Computed properties of K4Zn2PbSn (Amm2)

The starting structure is a calculated one from the Open Quantum Materials Database.

How was it computed?
The geometry is from PBEsol (VASP, 450 eV cutoff) under symmetry constraints. Single-point runs followed with the hybrid HSE06 (VASP). Values from the machine-learned potential PET-OMAD-S and r2SCAN (GPAW) follow a separate relaxation.

Computing times, on virtual CPUs of a shared AMD EPYC server
Method | k-points | One run
PBEsol (VASP) | 4×4×4 | not given
r2SCAN (GPAW) | 4×4×4 | 9.5 min on 8 CPUs
HSE06 (VASP) | 2×2×2 | not given
HSE12s (VASP) | 2×2×2 | not given
PET-OMAD-S | n/a | under 1 s on 1 CPU
One run is the wall time to compute the 8-atom cell from scratch, at fixed geometry with those k-points, plus any analysis of its bands, orbitals and charges, which differs between methods.

Spin-orbit coupling is left out of the properties listed below, though the crystal holds Pb.

Where are the atoms?
The crystal is orthorhombic, Amm2 (No. 38), with a = 6.288 Å, b = 10.832 Å, c = 8.181 Å. Its sites are K 4d (0, 0.1701, 0.005), 4e (1/2, 0.1724, 0.305); Zn 4c (0.254, 0, 0.659); Sn 2b (1/2, 0, 0.914); Pb 2a (0, 0, 0.400).

What is known of its stability?
At 0 K, PBEsol finds no imaginary vibration at the zone centre, though PET-OMAD-S finds it unstable, with imaginary vibration at the zone centre (down to 38i cm⁻¹).

What does the calculation predict?
Band gap (eV): PBEsol gives 0.19, HSE06 gives 0.58, r2SCAN gives 0.39
Formation energy (eV/atom): PBEsol gives −0.131, PET-OMAD-S gives −0.137, r2SCAN gives −0.239
Volume per atom (Å³): PBEsol gives 34.83, PET-OMAD-S gives 34.99, r2SCAN gives 35.63
Bulk modulus (GPa): PBEsol gives 15
Harmonic-mean electron mass (m_e): r2SCAN gives 0.568
Harmonic-mean hole mass (m_e): r2SCAN gives 0.77
Shear modulus (GPa): PBEsol gives 8
Debye temperature from elasticity (K): PBEsol gives 152